Relaxed structures: ZrTiMoC

In ZrTiMoC, every Mo atom was replaced by Cr or W. Each began in the structure of ZrTiMoC, and the atoms and the lattice relaxed within its symmetry.

ZrTiCrC (P-6m2), held on the lattice of ZrTiMoC, spin-polarized, relaxed in PBEsol (VASP):
{"group": "P-6m2", "cell": {"a": 3.044, "c": 14.497}, "sites": [["C", "2g", 0, 0, 0.2346], ["Cr", "1d", "1/3", "2/3", 0.5], ["Cr", "1e", "2/3", "1/3", 0], ["Ti", "2h", "1/3", "2/3", 0.1558], ["Zr", "2i", "2/3", "1/3", 0.3345]]}
